Relaxed structures: Lu4Rh7Ge6

One point defect at a time was put into Lu4Rh7Ge6: Rh vacancy (6-fold site); Rh interstitial; Lu interstitial. The perfect cell has 34 atoms. Its lattice was held, and the atoms relaxed.

Lu4Rh7Ge6 (Im-3m), relaxed in r2SCAN:
{"group": "Im-3m", "cell": {"a": 8.258}, "sites": [["Ge", "12e", 0, 0, 0.3191], ["Lu", "8c", 0.25, 0.25, 0.25], ["Rh", "2a", 0, 0, 0], ["Rh", "12d", 0, 0.25, 0.5]]}

Lu4Rh7Ge6 (Im-3m), relaxed in PBEsol:
{"group": "Im-3m", "cell": {"a": 8.205}, "sites": [["Ge", "12e", 0, 0, 0.3173], ["Lu", "8c", 0.25, 0.25, 0.25], ["Rh", "2a", 0, 0, 0], ["Rh", "12d", 0, 0.25, 0.5]]}

A neutral Rh vacancy (6-fold site) in Lu4Rh7Ge6 (Im-3m), 34-atom cell, relaxed in r2SCAN:
{"group": "Pm-3m", "cell": {"a": 8.258}, "sites": [["Ge", "6e", 0, 0, 0.3284], ["Ge", "6f", 0.1837, 0.5, 0.5], ["Lu", "8g", 0.2502, 0.2502, 0.2502], ["Rh", "1b", 0.5, 0.5, 0.5], ["Rh", "12h", 0, 0.2524, 0.5]]}

A neutral Rh vacancy (6-fold site) in Lu4Rh7Ge6 (Im-3m), 34-atom cell, relaxed in PBEsol:
{"group": "Pm-3m", "cell": {"a": 8.205}, "sites": [["Ge", "6e", 0, 0, 0.3241], ["Ge", "6f", 0.1849, 0.5, 0.5], ["Lu", "8g", 0.2509, 0.2509, 0.2509], ["Rh", "1b", 0.5, 0.5, 0.5], ["Rh", "12h", 0, 0.2518, 0.5]]}

A neutral Rh interstitial in Lu4Rh7Ge6 (Im-3m), 34-atom cell, relaxed in r2SCAN (doubtful: the result may have an error that comes from the set-up or the analysis):
{"group": "R3m", "cell": {"a": 11.679, "c": 14.304}, "sites": [["Ge", "9b", 0.1055, 0.2111, 0.3841], ["Ge", "9b", 0.1072, 0.5536, 0.5503], ["Ge", "9b", 0.2178, 0.1089, 0.1012], ["Ge", "9b", 0.2208, 0.4416, 0.2572], ["Lu", "3a", 0, 0, 0.2393], ["Lu", "3a", 0, 0, 0.685], ["Lu", "9b", 0.0019, 0.501, 0.7404], ["Lu", "9b", 0.167, 0.334, 0.5731], ["Rh", "3a", 0, 0, 0.0306], ["Rh", "3a", 0, 0, 0.484], ["Rh", "3a", 0, 0, 0.8513], ["Rh", "18c", 0.0001, 0.2489, 0.7393], ["Rh", "18c", 0.085, 0.4174, 0.9092]]}

A neutral Rh interstitial in Lu4Rh7Ge6 (Im-3m), 34-atom cell, relaxed in PBEsol (doubtful: the result may have an error that comes from the set-up or the analysis):
{"group": "R3m", "cell": {"a": 11.604, "c": 14.211}, "sites": [["Ge", "9b", 0.1053, 0.2105, 0.3849], ["Ge", "9b", 0.1097, 0.5548, 0.5541], ["Ge", "9b", 0.2176, 0.1088, 0.1005], ["Ge", "9b", 0.2206, 0.4412, 0.2559], ["Lu", "3a", 0, 0, 0.2385], ["Lu", "3a", 0, 0, 0.68], ["Lu", "9b", 0.0032, 0.5016, 0.7408], ["Lu", "9b", 0.1675, 0.335, 0.5739], ["Rh", "3a", 0, 0, 0.0262], ["Rh", "3a", 0, 0, 0.4836], ["Rh", "3a", 0, 0, 0.8451], ["Rh", "18c", 0.0854, 0.4174, 0.9096], ["Rh", "18c", 0.0863, 0.4194, 0.4064]]}

A neutral Lu interstitial in Lu4Rh7Ge6 (Im-3m), 34-atom cell, relaxed in r2SCAN:
{"group": "R-3m", "cell": {"a": 11.679, "c": 14.304}, "sites": [["Ge", "18h", 0.0999, 0.55, 0.3167], ["Ge", "18h", 0.1076, 0.2152, 0.1435], ["Lu", "3a", 0, 0, 0], ["Lu", "6c", 0, 0, 0.4161], ["Lu", "9d", 0, 0.5, 0.5], ["Lu", "9e", 0, 0.5, 0], ["Rh", "6c", 0, 0, 0.2369], ["Rh", "18f", 0, 0.2454, 0], ["Rh", "18g", 0, 0.2447, 0.5]]}

A neutral Lu interstitial in Lu4Rh7Ge6 (Im-3m), 34-atom cell, relaxed in PBEsol:
{"group": "R-3m", "cell": {"a": 11.604, "c": 14.211}, "sites": [["Ge", "18h", 0.1013, 0.5507, 0.3178], ["Ge", "18h", 0.1072, 0.2144, 0.144], ["Lu", "3a", 0, 0, 0], ["Lu", "6c", 0, 0, 0.4166], ["Lu", "9d", 0, 0.5, 0.5], ["Lu", "9e", 0, 0.5, 0], ["Rh", "6c", 0, 0, 0.2377], ["Rh", "18f", 0, 0.2455, 0], ["Rh", "18g", 0, 0.2444, 0.5]]}
